Relaxed structures: InGa2Sb3

One point defect at a time was put into InGa2Sb3: Ga-on-In antisite; Sb vacancy (next to 3 Ga and 1 In); Sb vacancy (next to 1 Ga and 3 In). The perfect cell has 24 atoms. Its lattice was held, and the atoms relaxed.

InGa2Sb3 (P3m1), relaxed in PBE (GPAW):
{"group": "P3m1", "cell": {"a": 4.486, "c": 11.008}, "sites": [["Ga", "1a", 0, 0, 0.328], ["Ga", "1b", "1/3", "2/3", 0.0059], ["In", "1c", "2/3", "1/3", 0.6648], ["Sb", "1a", 0, 0, 0.0836], ["Sb", "1b", "1/3", "2/3", 0.762], ["Sb", "1c", "2/3", "1/3", 0.4057]]}

A neutral Ga-on-In antisite in InGa2Sb3 (P3m1), 24-atom cell, relaxed in PBE (GPAW):
{"group": "P3m1", "cell": {"a": 8.973, "c": 11.008}, "sites": [["Ga", "1a", 0, 0, 0.3331], ["Ga", "1b", "1/3", "2/3", 0.9908], ["Ga", "1c", "2/3", "1/3", 0.6753], ["Ga", "3d", 0.1653, 0.3306, 0.6691], ["Ga", "3d", 0.3309, 0.1655, 0.9975], ["In", "3d", 0.5001, 0.0002, 0.3349], ["Sb", "1a", 0, 0, 0.5816], ["Sb", "1b", "1/3", "2/3", 0.2361], ["Sb", "1c", "2/3", "1/3", 0.922], ["Sb", "3d", 0.1657, 0.3314, 0.9147], ["Sb", "3d", 0.3214, 0.1607, 0.2429], ["Sb", "3d", 0.5002, 0.0004, 0.5946]]}

A neutral Sb vacancy (next to 3 Ga and 1 In) in InGa2Sb3 (P3m1), 24-atom cell, relaxed in PBE (GPAW):
{"group": "P3m1", "cell": {"a": 8.973, "c": 11.008}, "sites": [["Ga", "1b", "1/3", "2/3", 0.9888], ["Ga", "1c", "2/3", "1/3", 0.6786], ["Ga", "3d", 0.1733, 0.3465, 0.6594], ["Ga", "3d", 0.3268, 0.1634, 0.9987], ["In", "1a", 0, 0, 0.4419], ["In", "3d", 0.5074, 0.0148, 0.3172], ["Sb", "1b", "1/3", "2/3", 0.238], ["Sb", "1c", "2/3", "1/3", 0.9272], ["Sb", "3d", 0.1653, 0.3305, 0.9075], ["Sb", "3d", 0.2935, 0.1468, 0.2457], ["Sb", "3d", 0.5038, 0.0077, 0.5819]]}

A neutral Sb vacancy (next to 1 Ga and 3 In) in InGa2Sb3 (P3m1), 24-atom cell, spin-polarized, relaxed in PBE (GPAW):
{"group": "P3m1", "cell": {"a": 8.973, "c": 11.008}, "sites": [["Ga", "1a", 0, 0, 0.96], ["Ga", "1b", "1/3", "2/3", 0.6625], ["Ga", "3d", 0.0069, 0.5035, 0.0056], ["Ga", "3d", 0.3337, 0.1669, 0.674], ["In", "1c", "2/3", "1/3", 0.3232], ["In", "3d", 0.1357, 0.2713, 0.3273], ["Sb", "1b", "1/3", "2/3", 0.9133], ["Sb", "1c", "2/3", "1/3", 0.5914], ["Sb", "3d", 0.0136, 0.5068, 0.2498], ["Sb", "3d", 0.1642, 0.3285, 0.5916], ["Sb", "3d", 0.3418, 0.1709, 0.9224]]}
